Relaxed structures: Mg3Ir2Cu

In Mg3Ir2Cu, every Ir atom was replaced by Co, Pt or Au. Each began in the structure of Mg3Ir2Cu, and the atoms and the lattice relaxed within its symmetry.

Mg3Ir2Cu (Cmmm), relaxed in r2SCAN (our DFT code):
{"group": "Cmmm", "cell": {"a": 4.3, "b": 12.938, "c": 3.186}, "sites": [["Cu", "2c", 0, 0.5, 0.5], ["Ir", "4j", 0, 0.1608, 0.5], ["Mg", "2a", 0, 0, 0], ["Mg", "4i", 0, 0.3286, 0]]}

Mg3Ir2Cu (Cmmm), relaxed in PBEsol (our DFT code):
{"group": "Cmmm", "cell": {"a": 4.29, "b": 12.896, "c": 3.182}, "sites": [["Cu", "2c", 0, 0.5, 0.5], ["Ir", "4j", 0, 0.1614, 0.5], ["Mg", "2a", 0, 0, 0], ["Mg", "4i", 0, 0.3293, 0]]}

Mg3Ir2Cu (Cmmm), relaxed in AM05 (VASP):
{"group": "Cmmm", "cell": {"a": 4.296, "b": 12.913, "c": 3.178}, "sites": [["Cu", "2c", 0, 0.5, 0.5], ["Ir", "4j", 0, 0.1615, 0.5], ["Mg", "2a", 0, 0, 0], ["Mg", "4i", 0, 0.3292, 0]]}

Mg3Ir2Cu (Cmmm), relaxed in r2SCAN+rVV10 (our DFT code):
{"group": "Cmmm", "cell": {"a": 4.285, "b": 12.89, "c": 3.177}, "sites": [["Cu", "2c", 0, 0.5, 0.5], ["Ir", "4j", 0, 0.161, 0.5], ["Mg", "2a", 0, 0, 0], ["Mg", "4i", 0, 0.3289, 0]]}

Mg3Ir2Cu (Cmmm), relaxed in mBEEF (VASP):
{"group": "Cmmm", "cell": {"a": 4.283, "b": 12.898, "c": 3.157}, "sites": [["Cu", "2c", 0, 0.5, 0.5], ["Ir", "4j", 0, 0.1616, 0.5], ["Mg", "2a", 0, 0, 0], ["Mg", "4i", 0, 0.3287, 0]]}

Mg3Ir2Cu (Cmmm), relaxed in HSE06 (our DFT code):
{"group": "Cmmm", "cell": {"a": 4.305, "b": 12.975, "c": 3.185}, "sites": [["Cu", "2c", 0, 0.5, 0.5], ["Ir", "4j", 0, 0.1603, 0.5], ["Mg", "2a", 0, 0, 0], ["Mg", "4i", 0, 0.327, 0]]}

Mg3Ir2Cu (Cmmm), relaxed in vdW-DF-cx (SIESTA):
{"group": "Cmmm", "cell": {"a": 4.336, "b": 13.038, "c": 3.188}, "sites": [["Cu", "2c", 0, 0.5, 0.5], ["Ir", "4j", 0, 0.1618, 0.5], ["Mg", "2a", 0, 0, 0], ["Mg", "4i", 0, 0.3294, 0]]}

Mg3Co2Cu (Cmmm), relaxed in PBEsol (our DFT code):
{"group": "Cmmm", "cell": {"a": 4.206, "b": 12.608, "c": 3.114}, "sites": [["Co", "4j", 0, 0.1618, 0.5], ["Cu", "2c", 0, 0.5, 0.5], ["Mg", "2a", 0, 0, 0], ["Mg", "4i", 0, 0.3277, 0]]}

Mg3Co2Cu (Cmmm), relaxed in AM05 (VASP):
{"group": "Cmmm", "cell": {"a": 4.214, "b": 12.63, "c": 3.122}, "sites": [["Co", "4j", 0, 0.1615, 0.5], ["Cu", "2c", 0, 0.5, 0.5], ["Mg", "2a", 0, 0, 0], ["Mg", "4i", 0, 0.3275, 0]]}

Mg3Co2Cu (Cmmm), relaxed in r2SCAN+rVV10 (our DFT code):
{"group": "Cmmm", "cell": {"a": 4.209, "b": 12.608, "c": 3.103}, "sites": [["Co", "4j", 0, 0.1623, 0.5], ["Cu", "2c", 0, 0.5, 0.5], ["Mg", "2a", 0, 0, 0], ["Mg", "4i", 0, 0.3277, 0]]}

Mg3Co2Cu (Cmmm), relaxed in mBEEF (VASP):
{"group": "Cmmm", "cell": {"a": 4.219, "b": 12.627, "c": 3.113}, "sites": [["Co", "4j", 0, 0.1637, 0.5], ["Cu", "2c", 0, 0.5, 0.5], ["Mg", "2a", 0, 0, 0], ["Mg", "4i", 0, 0.3281, 0]]}

Mg3Co2Cu (Cmmm), relaxed in HSE06 (our DFT code):
{"group": "Cmmm", "cell": {"a": 4.227, "b": 12.665, "c": 3.114}, "sites": [["Co", "4j", 0, 0.1622, 0.5], ["Cu", "2c", 0, 0.5, 0.5], ["Mg", "2a", 0, 0, 0], ["Mg", "4i", 0, 0.3257, 0]]}

Mg3Co2Cu (Cmmm), relaxed in vdW-DF-cx (SIESTA):
{"group": "Cmmm", "cell": {"a": 4.248, "b": 12.733, "c": 3.126}, "sites": [["Co", "4j", 0, 0.162, 0.5], ["Cu", "2c", 0, 0.5, 0.5], ["Mg", "2a", 0, 0, 0], ["Mg", "4i", 0, 0.3278, 0]]}

Mg3Pt2Cu (Cmmm), relaxed in PBEsol (our DFT code):
{"group": "Cmmm", "cell": {"a": 4.146, "b": 12.462, "c": 3.545}, "sites": [["Cu", "2c", 0, 0.5, 0.5], ["Mg", "2a", 0, 0, 0], ["Mg", "4i", 0, 0.3317, 0], ["Pt", "4j", 0, 0.1629, 0.5]]}

Mg3Pt2Cu (Cmmm), relaxed in AM05 (VASP):
{"group": "Cmmm", "cell": {"a": 4.19, "b": 12.602, "c": 3.475}, "sites": [["Cu", "2c", 0, 0.5, 0.5], ["Mg", "2a", 0, 0, 0], ["Mg", "4i", 0, 0.3317, 0], ["Pt", "4j", 0, 0.1633, 0.5]]}

Mg3Pt2Cu (Cmmm), relaxed in r2SCAN+rVV10 (our DFT code):
{"group": "Cmmm", "cell": {"a": 4.2, "b": 12.644, "c": 3.444}, "sites": [["Cu", "2c", 0, 0.5, 0.5], ["Mg", "2a", 0, 0, 0], ["Mg", "4i", 0, 0.3316, 0], ["Pt", "4j", 0, 0.1629, 0.5]]}

Mg3Pt2Cu (Cmmm), relaxed in mBEEF (VASP):
{"group": "Cmmm", "cell": {"a": 4.204, "b": 12.632, "c": 3.417}, "sites": [["Cu", "2c", 0, 0.5, 0.5], ["Mg", "2a", 0, 0, 0], ["Mg", "4i", 0, 0.3308, 0], ["Pt", "4j", 0, 0.1633, 0.5]]}

Mg3Pt2Cu (Cmmm), relaxed in HSE06 (our DFT code):
{"group": "Cmmm", "cell": {"a": 4.22, "b": 12.723, "c": 3.488}, "sites": [["Cu", "2c", 0, 0.5, 0.5], ["Mg", "2a", 0, 0, 0], ["Mg", "4i", 0, 0.3299, 0], ["Pt", "4j", 0, 0.1625, 0.5]]}

Mg3Pt2Cu (Cmmm), relaxed in vdW-DF-cx (SIESTA):
{"group": "Cmmm", "cell": {"a": 4.308, "b": 12.981, "c": 3.367}, "sites": [["Cu", "2c", 0, 0.5, 0.5], ["Mg", "2a", 0, 0, 0], ["Mg", "4i", 0, 0.3312, 0], ["Pt", "4j", 0, 0.1626, 0.5]]}

Mg3Au2Cu (Cmmm), relaxed in PBEsol (our DFT code):
{"group": "Cmmm", "cell": {"a": 4.516, "b": 13.527, "c": 3.261}, "sites": [["Au", "4j", 0, 0.1651, 0.5], ["Cu", "2c", 0, 0.5, 0.5], ["Mg", "2a", 0, 0, 0], ["Mg", "4i", 0, 0.3366, 0]]}

Mg3Au2Cu (Cmmm), relaxed in AM05 (VASP):
{"group": "Cmmm", "cell": {"a": 4.519, "b": 13.533, "c": 3.262}, "sites": [["Au", "4j", 0, 0.1652, 0.5], ["Cu", "2c", 0, 0.5, 0.5], ["Mg", "2a", 0, 0, 0], ["Mg", "4i", 0, 0.3364, 0]]}

Mg3Au2Cu (Cmmm), relaxed in r2SCAN+rVV10 (our DFT code):
{"group": "Cmmm", "cell": {"a": 4.502, "b": 13.494, "c": 3.272}, "sites": [["Au", "4j", 0, 0.1645, 0.5], ["Cu", "2c", 0, 0.5, 0.5], ["Mg", "2a", 0, 0, 0], ["Mg", "4i", 0, 0.3363, 0]]}

Mg3Au2Cu (Cmmm), relaxed in mBEEF (VASP):
{"group": "Cmmm", "cell": {"a": 4.5, "b": 13.471, "c": 3.248}, "sites": [["Au", "4j", 0, 0.1641, 0.5], ["Cu", "2c", 0, 0.5, 0.5], ["Mg", "2a", 0, 0, 0], ["Mg", "4i", 0, 0.3349, 0]]}

Mg3Au2Cu (Cmmm), relaxed in HSE06 (our DFT code):
{"group": "Cmmm", "cell": {"a": 4.505, "b": 13.552, "c": 3.362}, "sites": [["Au", "4j", 0, 0.1642, 0.5], ["Cu", "2c", 0, 0.5, 0.5], ["Mg", "2a", 0, 0, 0], ["Mg", "4i", 0, 0.3353, 0]]}

Mg3Au2Cu (Cmmm), relaxed in vdW-DF-cx (SIESTA):
{"group": "Cmmm", "cell": {"a": 4.562, "b": 13.658, "c": 3.285}, "sites": [["Au", "4j", 0, 0.1651, 0.5], ["Cu", "2c", 0, 0.5, 0.5], ["Mg", "2a", 0, 0, 0], ["Mg", "4i", 0, 0.3366, 0]]}

Mg3Au2Cu (Cmmm), held on the lattice of Mg3Ir2Cu, relaxed in r2SCAN (our DFT code):
{"group": "Cmmm", "cell": {"a": 4.3, "b": 12.938, "c": 3.186}, "sites": [["Au", "4j", 0, 0.1654, 0.5], ["Cu", "2c", 0, 0.5, 0.5], ["Mg", "2a", 0, 0, 0], ["Mg", "4i", 0, 0.3381, 0]]}

Mg3Au2Cu (Cmmm), held on the lattice of Mg3Ir2Cu, relaxed in PBEsol (our DFT code):
{"group": "Cmmm", "cell": {"a": 4.29, "b": 12.896, "c": 3.182}, "sites": [["Au", "4j", 0, 0.166, 0.5], ["Cu", "2c", 0, 0.5, 0.5], ["Mg", "2a", 0, 0, 0], ["Mg", "4i", 0, 0.3384, 0]]}

Mg3Au2Cu (Cmmm), held on the lattice of Mg3Ir2Cu, relaxed in AM05 (VASP):
{"group": "Cmmm", "cell": {"a": 4.296, "b": 12.913, "c": 3.178}, "sites": [["Au", "4j", 0, 0.1662, 0.5], ["Cu", "2c", 0, 0.5, 0.5], ["Mg", "2a", 0, 0, 0], ["Mg", "4i", 0, 0.3382, 0]]}

Mg3Au2Cu (Cmmm), held on the lattice of Mg3Ir2Cu, relaxed in r2SCAN+rVV10 (our DFT code):
{"group": "Cmmm", "cell": {"a": 4.285, "b": 12.891, "c": 3.177}, "sites": [["Au", "4j", 0, 0.1657, 0.5], ["Cu", "2c", 0, 0.5, 0.5], ["Mg", "2a", 0, 0, 0], ["Mg", "4i", 0, 0.3383, 0]]}

Mg3Au2Cu (Cmmm), held on the lattice of Mg3Ir2Cu, relaxed in mBEEF (VASP):
{"group": "Cmmm", "cell": {"a": 4.283, "b": 12.897, "c": 3.157}, "sites": [["Au", "4j", 0, 0.1656, 0.5], ["Cu", "2c", 0, 0.5, 0.5], ["Mg", "2a", 0, 0, 0], ["Mg", "4i", 0, 0.3372, 0]]}

Mg3Au2Cu (Cmmm), held on the lattice of Mg3Ir2Cu, relaxed in HSE06 (our DFT code):
{"group": "Cmmm", "cell": {"a": 4.305, "b": 12.976, "c": 3.186}, "sites": [["Au", "4j", 0, 0.1663, 0.5], ["Cu", "2c", 0, 0.5, 0.5], ["Mg", "2a", 0, 0, 0], ["Mg", "4i", 0, 0.3384, 0]]}

Mg3Au2Cu (Cmmm), held on the lattice of Mg3Ir2Cu, relaxed in vdW-DF-cx (SIESTA):
{"group": "Cmmm", "cell": {"a": 4.336, "b": 13.039, "c": 3.188}, "sites": [["Au", "4j", 0, 0.1656, 0.5], ["Cu", "2c", 0, 0.5, 0.5], ["Mg", "2a", 0, 0, 0], ["Mg", "4i", 0, 0.3383, 0]]}
